Relaxed structures from a DFT study of S on Si's site in RuSi (P213)

They can include metastable forms and reference structures, such as a clean host or a free molecule. Learned potentials proposed many of the starting structures, and made any amorphous part.

A periodic cell (Ru36SSi35, charge +2), relaxed in r2SCAN:
72
Lattice="0 -4.7051 -9.4102 -9.4102 0 4.7051 -4.7051 9.4102 0" pbc="T T T"
Ru -5.262 2.94 -7.632
Si -2.783 -2.761 -7.471
Si -5.121 -4.307 -6.655
Si -5.122 0.411 -6.661
Si -5.138 5.096 -6.603
Ru -2.927 -0.557 -6.489
Ru -7.61 -0.549 -6.514
Ru -7.63 4.151 -6.491
Ru -6.47 -2.91 -5.306
Ru -1.813 -2.912 -5.255
Ru -11.185 1.778 -5.268
Ru -6.489 1.813 -5.291
Si -9.019 -1.905 -5.138
Si -4.293 -1.938 -5.125
Si -8.989 2.752 -5.117
Si -4.29 2.765 -5.116
Si -6.602 -0.365 -4.352
Si -11.357 -0.414 -4.294
Si -1.951 -0.417 -4.286
Si -11.307 4.269 -4.312
Si -6.656 4.296 -4.283
Ru -4.152 0.56 -4.15
Ru -4.134 5.291 -4.16
Ru -8.747 -4.057 -4.051
Ru -8.823 0.537 -4.139
Ru -8.87 5.267 -4.122
Ru -10.011 -1.783 -2.904
Ru -5.322 -1.8 -2.915
Ru -9.967 2.88 -2.909
Ru -5.264 2.91 -2.921
Ru -5.282 7.616 -2.887
Si -12.175 1.934 -2.764
Si -7.464 1.936 -2.782
Si -2.764 1.937 -2.768
Si -7.483 6.637 -2.762
S -7.415 -2.704 -2.718
Si -9.828 0.403 -1.937
Si -5.111 0.425 -1.947
Si -9.78 5.051 -1.902
Si -5.114 5.114 -1.939
Ru -7.612 -0.616 -1.79
Ru -2.937 -0.565 -1.804
Ru -12.306 4.111 -1.758
Ru -7.596 4.128 -1.783
Ru -2.907 4.144 -1.793
Ru -11.191 1.771 -0.558
Ru -6.506 1.757 -0.579
Ru -1.772 1.774 -0.556
Ru -11.202 6.49 -0.62
Ru -6.503 6.497 -0.559
Si -9.056 -1.901 -0.364
Si -8.994 2.753 -0.41
Si -4.3 2.762 -0.426
Si -8.985 7.472 -0.404
Si -4.293 7.475 -0.408
Si -6.648 -0.408 0.431
Si -11.345 4.287 0.43
Si -6.644 4.297 0.41
Si -6.647 8.999 0.402
Ru -8.861 5.263 0.549
Ru -8.849 0.55 0.561
Ru -4.144 0.562 0.555
Ru -4.139 5.276 0.556
Ru -9.966 2.898 1.791
Ru -5.271 2.911 1.763
Ru -9.991 7.594 1.77
Si -7.472 1.946 1.928
Si -7.472 6.658 1.916
Si -12.191 6.648 1.951
Si -9.82 0.409 2.775
Si -9.822 5.108 2.76
Ru -12.322 8.86 2.936

A periodic cell (Ru80SSi79, charge +2), relaxed in r2SCAN:
160
Lattice="4.7051 9.4102 9.4102 9.4102 -4.7051 9.4102 4.7051 9.4102 -9.4102" pbc="T T T"
Ru 6.511 8.815 -6.462
Si 5.123 7.468 -5.117
Si 7.48 8.991 -4.277
Si 7.468 13.718 -4.26
Ru 5.281 10.005 -4.155
Ru 5.275 5.277 -4.145
Ru 4.148 7.644 -2.927
Ru 8.857 7.62 -2.91
Ru 8.839 12.31 -2.931
Si 6.653 6.648 -2.767
Si 6.638 11.352 -2.75
Si 4.3 5.134 -1.953
Si 9.004 5.12 -1.933
Si 9.004 9.817 -1.928
Si 8.996 14.522 -1.933
Ru 6.498 4.149 -1.789
Ru 11.208 8.841 -1.784
Ru 6.5 8.856 -1.796
Ru 2.944 1.804 -0.594
Ru 7.623 6.498 -0.563
Ru 7.627 11.201 -0.563
Ru 12.353 6.489 -0.546
Si 5.129 2.774 -0.421
Si 5.129 7.485 -0.415
Si 9.826 7.474 -0.408
Si 9.826 12.176 -0.407
Si 7.478 4.298 0.409
Si 12.179 4.296 0.42
Si 2.814 4.352 0.357
Si 7.474 9 0.414
Si 12.171 9.004 0.42
Si 7.472 13.706 0.419
Ru 5.267 5.269 0.555
Ru 9.98 5.277 0.565
Ru 5.273 9.975 0.564
Ru 9.976 9.976 0.565
Ru 9.975 14.683 0.571
Ru 0.659 0.659 0.66
Ru 4.094 2.928 1.794
Ru 8.847 2.926 1.792
Ru 4.145 7.618 1.792
Ru 8.845 7.624 1.791
Ru 13.52 7.652 1.806
Ru 8.848 12.327 1.79
Ru 8.864 17.057 1.785
Si 6.657 1.935 1.94
Si 6.645 6.651 1.935
Si 11.349 11.349 1.945
Si 6.647 11.351 1.941
Si 11.36 16.043 1.95
S 1.999 2.001 2.001
Si 11.34 6.655 1.951
Si 4.348 0.355 2.815
Si 4.308 5.148 2.764
Si 8.997 5.125 2.766
Si 13.681 5.098 2.811
Si 8.99 9.827 2.767
Si 13.693 9.836 2.774
Si 9.001 14.527 2.768
Ru 6.474 4.136 2.902
Ru 11.2 4.15 2.918
Ru 6.492 8.846 2.922
Ru 11.184 8.855 2.932
Ru 11.204 13.55 2.917
Ru 2.928 1.795 4.096
Ru 7.619 1.793 4.143
Ru 12.331 1.796 4.133
Ru 7.613 6.488 4.139
Ru 7.621 11.201 4.144
Ru 12.312 6.506 4.156
Ru 12.325 11.202 4.153
Ru 12.345 15.891 4.151
Si 5.148 2.764 4.31
Si 9.822 2.773 4.29
Si 5.115 7.47 4.294
Si 9.811 7.474 4.298
Si 9.824 12.178 4.288
Si 14.524 12.183 4.301
Si 14.471 7.521 4.352
Si 7.483 -0.412 5.128
Si 7.469 4.291 5.115
Si 12.166 4.301 5.124
Si 7.47 8.999 5.12
Si 12.16 9.004 5.135
Si 7.474 13.711 5.113
Si 12.179 13.698 5.123
Ru 5.269 0.556 5.27
Ru 9.974 0.572 5.263
Ru 5.266 5.264 5.27
Ru 9.965 5.272 5.272
Ru 5.274 9.973 5.278
Ru 9.968 9.979 5.277
Ru 14.671 9.973 5.271
Ru 14.69 14.675 5.279
Ru 8.856 -1.787 6.498
Ru 8.845 2.919 6.494
Ru 4.142 7.615 6.495
Ru 8.834 7.623 6.5
Ru 13.536 7.635 6.526
Ru 8.853 12.343 6.483
Ru 13.554 12.326 6.505
Si 11.354 1.956 6.627
Si 6.654 11.36 6.635
Si 11.347 11.355 6.65
Si 6.658 -2.773 6.655
Si 6.651 1.933 6.651
Si 6.635 6.647 6.651
Si 11.331 6.649 6.659
Si 16.052 11.351 6.654
Si 9.004 0.422 7.464
Si 8.992 5.116 7.474
Si 13.705 5.131 7.471
Si 8.995 9.826 7.469
Si 13.701 9.834 7.487
Ru 11.21 -0.549 7.609
Ru 6.489 4.135 7.624
Ru 11.197 4.149 7.618
Ru 6.486 8.858 7.648
Ru 11.185 8.852 7.644
Ru 15.907 8.851 7.624
Ru 15.912 13.552 7.629
Ru 12.338 1.819 8.832
Ru 7.636 1.783 8.853
Ru 7.622 6.49 8.853
Ru 12.325 6.495 8.856
Ru 12.319 11.204 8.858
Ru 17.036 11.202 8.852
Si 9.802 -1.895 8.976
Si 9.832 2.766 8.999
Si 5.122 7.47 9.002
Si 9.826 7.46 9.004
Si 14.53 7.475 9.005
Si 14.529 12.182 9.002
Si 7.472 4.286 9.828
Si 12.182 4.294 9.823
Si 7.514 8.974 9.803
Si 12.174 9 9.838
Ru 10.001 0.551 9.985
Ru 9.978 5.26 9.977
Ru 9.957 9.987 10.003
Ru 14.679 9.982 9.977
Ru 8.853 2.907 11.204
Ru 8.859 7.606 11.21
Ru 13.559 7.621 11.202
Si 11.351 1.951 11.345
Si 16.064 11.358 11.344
Si 11.363 6.63 11.354
Si 9.003 5.109 12.18
Si 13.707 5.116 12.179
Si 13.71 9.826 12.18
Ru 11.203 -0.609 12.338
Ru 11.202 4.136 12.335
Ru 11.226 8.834 12.339
Ru 15.907 8.85 12.326
Ru 12.313 1.77 13.549
Ru 12.337 6.487 13.557
Si 9.841 7.455 13.712
Si 14.536 7.47 13.703
Si 12.184 4.291 14.535
Si 13.704 5.117 16.885

A periodic cell (Ru36SSi35, charge +2), relaxed in HSE06:
72
Lattice="0 -4.7051 -9.4102 -9.4102 0 4.7051 -4.7051 9.4102 0" pbc="T T T"
Ru -5.267 2.954 -7.638
Si -2.778 -2.758 -7.467
Si -5.116 -4.307 -6.66
Si -5.116 0.408 -6.664
Si -5.135 5.094 -6.605
Ru -7.622 -0.562 -6.504
Ru -2.937 -0.571 -6.482
Ru -7.642 4.137 -6.482
Ru -6.458 -2.918 -5.317
Ru -1.8 -2.924 -5.263
Ru -11.173 1.772 -5.282
Ru -6.479 1.799 -5.299
Si -9.022 -1.904 -5.137
Si -4.292 -1.945 -5.126
Si -8.99 2.748 -5.115
Si -4.293 2.757 -5.109
Si -6.609 -0.361 -4.359
Si -11.364 -0.407 -4.3
Si -1.955 -0.414 -4.295
Si -11.308 4.273 -4.317
Si -6.66 4.294 -4.289
Ru -8.816 0.55 -4.128
Ru -4.146 0.565 -4.132
Ru -8.855 5.277 -4.114
Ru -4.125 5.293 -4.14
Ru -8.734 -4.037 -4.036
Ru -10.018 -1.764 -2.917
Ru -5.336 -1.789 -2.927
Ru -9.971 2.897 -2.921
Ru -5.276 2.923 -2.929
Ru -5.291 7.633 -2.901
Si -12.168 1.937 -2.759
Si -7.462 1.939 -2.777
Si -2.761 1.938 -2.763
Si -7.476 6.639 -2.759
S -7.414 -2.702 -2.714
Si -9.83 0.407 -1.941
Si -5.108 0.423 -1.946
Si -9.775 5.048 -1.907
Si -5.112 5.113 -1.937
Ru -7.63 -0.634 -1.781
Ru -2.945 -0.577 -1.796
Ru -12.323 4.1 -1.75
Ru -7.613 4.116 -1.772
Ru -2.919 4.128 -1.785
Ru -6.499 1.748 -0.588
Ru -11.184 1.761 -0.564
Ru -1.76 1.767 -0.564
Ru -11.192 6.483 -0.635
Ru -6.497 6.486 -0.571
Si -9.059 -1.912 -0.356
Si -9 2.746 -0.406
Si -4.303 2.758 -0.42
Si -8.985 7.467 -0.402
Si -4.299 7.471 -0.404
Si -6.648 -0.406 0.425
Si -11.351 4.287 0.42
Si -6.647 4.299 0.407
Si -6.649 8.999 0.398
Ru -8.832 0.554 0.573
Ru -4.131 0.568 0.564
Ru -8.849 5.274 0.559
Ru -4.13 5.29 0.569
Ru -9.979 2.913 1.781
Ru -5.281 2.923 1.754
Ru -9.998 7.608 1.758
Si -7.468 1.951 1.931
Si -7.465 6.661 1.92
Si -12.188 6.65 1.956
Si -9.815 0.41 2.771
Si -9.819 5.107 2.756
Ru -12.333 8.847 2.946

A periodic cell (Ru36SSi35, charge +1, net moment 1 μB), relaxed in HSE06:
72
Lattice="0 -4.7051 -9.4102 -9.4102 0 4.7051 -4.7051 9.4102 0" pbc="T T T"
Ru -5.271 2.959 -7.646
Si -2.775 -2.749 -7.478
Si -5.116 -4.309 -6.661
Si -5.124 0.411 -6.668
Si -5.124 5.105 -6.611
Ru -7.63 -0.571 -6.496
Ru -2.951 -0.561 -6.475
Ru -7.641 4.137 -6.483
Ru -6.452 -2.924 -5.32
Ru -1.806 -2.922 -5.266
Ru -11.175 1.776 -5.275
Ru -6.481 1.8 -5.303
Si -4.29 -1.951 -5.128
Si -9.044 -1.924 -5.123
Si -8.989 2.745 -5.116
Si -4.295 2.757 -5.111
Si -6.613 -0.364 -4.357
Si -11.367 -0.415 -4.3
Si -1.958 -0.413 -4.29
Si -11.3 4.266 -4.321
Si -6.657 4.296 -4.293
Ru -4.126 5.305 -4.151
Ru -8.817 0.551 -4.127
Ru -4.148 0.569 -4.133
Ru -8.854 5.268 -4.113
Ru -8.691 -4.06 -4.022
Ru -5.335 -1.796 -2.933
Ru -10.033 -1.746 -2.896
Ru -9.972 2.892 -2.916
Ru -5.278 2.924 -2.931
Ru -5.292 7.631 -2.904
Si -12.17 1.932 -2.752
Si -7.461 1.937 -2.774
Si -2.77 1.946 -2.766
Si -7.478 6.634 -2.761
S -7.414 -2.696 -2.707
Si -9.823 0.4 -1.936
Si -5.111 0.42 -1.944
Si -9.777 5.044 -1.906
Si -5.112 5.12 -1.945
Ru -7.593 -0.622 -1.778
Ru -2.955 -0.597 -1.798
Ru -7.611 4.117 -1.773
Ru -2.926 4.155 -1.787
Ru -12.315 4.09 -1.734
Ru -11.179 1.757 -0.561
Ru -6.492 1.766 -0.582
Ru -1.798 1.757 -0.602
Ru -11.189 6.48 -0.633
Ru -6.495 6.485 -0.572
Si -9.061 -1.9 -0.37
Si -8.996 2.745 -0.402
Si -4.292 2.759 -0.423
Si -8.984 7.461 -0.4
Si -4.298 7.478 -0.407
Si -6.643 -0.399 0.426
Si -11.351 4.289 0.428
Si -6.644 4.297 0.407
Si -6.647 9.008 0.388
Ru -8.835 0.555 0.574
Ru -4.136 0.567 0.564
Ru -8.845 5.27 0.564
Ru -4.131 5.295 0.568
Ru -9.98 2.914 1.779
Ru -5.277 2.926 1.757
Ru -9.996 7.605 1.758
Si -7.466 1.949 1.931
Si -7.466 6.663 1.918
Si -12.188 6.651 1.956
Si -9.816 0.408 2.78
Si -9.823 5.103 2.762
Ru -12.333 8.847 2.933

A periodic cell (Ru36SSi35, charge +2), relaxed in DD-RSH-CAM:
72
Lattice="0 -4.7051 -9.4102 -9.4102 0 4.7051 -4.7051 9.4102 0" pbc="T T T"
Ru -5.265 2.947 -7.635
Si -2.781 -2.759 -7.468
Si -5.117 -4.307 -6.66
Si -5.118 0.409 -6.664
Si -5.136 5.095 -6.605
Ru -7.616 -0.555 -6.508
Ru -2.932 -0.565 -6.486
Ru -7.637 4.144 -6.486
Ru -6.462 -2.914 -5.315
Ru -1.805 -2.92 -5.258
Ru -11.177 1.774 -5.276
Ru -6.484 1.804 -5.294
Si -9.021 -1.904 -5.136
Si -4.293 -1.942 -5.127
Si -8.99 2.75 -5.117
Si -4.293 2.76 -5.112
Si -6.606 -0.363 -4.357
Si -11.362 -0.41 -4.299
Si -1.953 -0.416 -4.293
Si -11.307 4.271 -4.316
Si -6.659 4.294 -4.287
Ru -8.818 0.545 -4.133
Ru -4.149 0.563 -4.14
Ru -8.861 5.274 -4.118
Ru -4.129 5.292 -4.149
Ru -8.738 -4.045 -4.043
Ru -10.019 -1.771 -2.911
Ru -5.329 -1.793 -2.921
Ru -9.969 2.89 -2.916
Ru -5.272 2.917 -2.925
Ru -5.287 7.626 -2.896
Si -12.171 1.935 -2.76
Si -7.464 1.938 -2.777
Si -2.762 1.937 -2.763
Si -7.479 6.639 -2.76
S -7.416 -2.702 -2.715
Si -9.83 0.406 -1.94
Si -5.109 0.424 -1.947
Si -9.777 5.049 -1.906
Si -5.113 5.114 -1.938
Ru -7.621 -0.624 -1.784
Ru -2.94 -0.572 -1.801
Ru -12.315 4.102 -1.752
Ru -7.606 4.122 -1.777
Ru -2.914 4.136 -1.789
Ru -11.188 1.764 -0.559
Ru -6.503 1.752 -0.583
Ru -1.766 1.768 -0.56
Ru -11.196 6.486 -0.626
Ru -6.501 6.49 -0.565
Si -9.059 -1.907 -0.36
Si -8.999 2.749 -0.407
Si -4.302 2.76 -0.422
Si -8.985 7.47 -0.403
Si -4.298 7.473 -0.406
Si -6.647 -0.407 0.428
Si -11.349 4.285 0.424
Si -6.647 4.298 0.408
Si -6.648 8.998 0.399
Ru -8.838 0.552 0.567
Ru -4.136 0.565 0.559
Ru -8.854 5.271 0.554
Ru -4.134 5.286 0.563
Ru -9.974 2.906 1.785
Ru -5.277 2.919 1.757
Ru -9.995 7.6 1.763
Si -7.47 1.95 1.93
Si -7.468 6.661 1.919
Si -12.19 6.649 1.955
Si -9.816 0.409 2.772
Si -9.82 5.106 2.757
Ru -12.327 8.852 2.941

A periodic cell (Ru36SSi35, charge +1, net moment 1 μB), relaxed in DD-RSH-CAM:
72
Lattice="0 -4.7051 -9.4102 -9.4102 0 4.7051 -4.7051 9.4102 0" pbc="T T T"
Ru -5.271 2.949 -7.639
Si -2.784 -2.753 -7.472
Si -5.119 -4.309 -6.66
Si -5.122 0.41 -6.667
Si -5.13 5.103 -6.605
Ru -7.618 -0.562 -6.504
Ru -2.936 -0.553 -6.486
Ru -7.635 4.144 -6.484
Ru -6.459 -2.914 -5.314
Ru -1.819 -2.916 -5.259
Ru -11.175 1.78 -5.272
Ru -6.484 1.803 -5.299
Si -9.033 -1.914 -5.129
Si -4.287 -1.944 -5.129
Si -8.986 2.747 -5.116
Si -4.295 2.761 -5.114
Si -6.605 -0.367 -4.358
Si -11.365 -0.409 -4.3
Si -1.953 -0.413 -4.291
Si -11.303 4.268 -4.317
Si -6.657 4.295 -4.287
Ru -4.129 5.306 -4.162
Ru -8.815 0.544 -4.132
Ru -4.148 0.565 -4.139
Ru -8.863 5.268 -4.116
Ru -8.717 -4.055 -4.035
Ru -10.036 -1.761 -2.904
Ru -5.324 -1.797 -2.928
Ru -9.965 2.885 -2.913
Ru -5.277 2.909 -2.933
Ru -5.291 7.623 -2.896
Si -12.17 1.933 -2.759
Si -7.46 1.934 -2.773
Si -2.769 1.946 -2.764
Si -7.481 6.636 -2.76
S -7.412 -2.698 -2.711
Si -9.824 0.402 -1.935
Si -5.113 0.424 -1.945
Si -9.779 5.044 -1.903
Si -5.11 5.113 -1.947
Ru -7.606 -0.625 -1.784
Ru -2.944 -0.579 -1.8
Ru -7.607 4.121 -1.778
Ru -2.912 4.151 -1.784
Ru -12.311 4.096 -1.747
Ru -11.184 1.763 -0.559
Ru -6.493 1.764 -0.575
Ru -1.783 1.761 -0.579
Ru -11.187 6.488 -0.627
Ru -6.501 6.488 -0.566
Si -9.064 -1.901 -0.37
Si -8.995 2.746 -0.401
Si -4.294 2.759 -0.427
Si -8.982 7.466 -0.401
Si -4.298 7.478 -0.408
Si -6.649 -0.404 0.427
Si -11.35 4.29 0.426
Si -6.644 4.294 0.407
Si -6.647 9.002 0.397
Ru -8.845 0.548 0.576
Ru -4.139 0.564 0.562
Ru -8.85 5.265 0.556
Ru -4.138 5.292 0.562
Ru -9.977 2.911 1.786
Ru -5.275 2.917 1.76
Ru -9.994 7.599 1.762
Si -7.469 1.947 1.929
Si -7.471 6.662 1.918
Si -12.189 6.649 1.954
Si -9.817 0.407 2.779
Si -9.822 5.105 2.761
Ru -12.326 8.853 2.935
